Relaxed structures: MoSTe

In MoSTe at 2 GPa, every Mo atom was replaced by Sn, W or Re. Each began in the structure of MoSTe, and the atoms and the lattice relaxed at 2 GPa within its symmetry.

SnSTe (R3m), at 2 GPa, relaxed in PBE+D3(BJ) (VASP):
{"group": "R3m", "cell": {"a": 3.844, "c": 17.129}, "sites": [["S", "3a", 0, 0, 0.2324], ["Sn", "3a", 0, 0, 0.9912], ["Te", "3a", 0, 0, 0.4424]]}

WSTe (R3m), at 2 GPa, relaxed in PBE+D3(BJ) (VASP):
{"group": "R3m", "cell": {"a": 3.304, "c": 18.752}, "sites": [["S", "3a", 0, 0, 0.7539], ["Te", "3a", 0, 0, 0.5719], ["W", "3a", 0, 0, 0.0082]]}

ReSTe (R3m), at 2 GPa, relaxed in PBE+D3(BJ) (VASP):
{"group": "R3m", "cell": {"a": 3.216, "c": 19.301}, "sites": [["Re", "3a", 0, 0, 0.0112], ["S", "3a", 0, 0, 0.7524], ["Te", "3a", 0, 0, 0.5704]]}
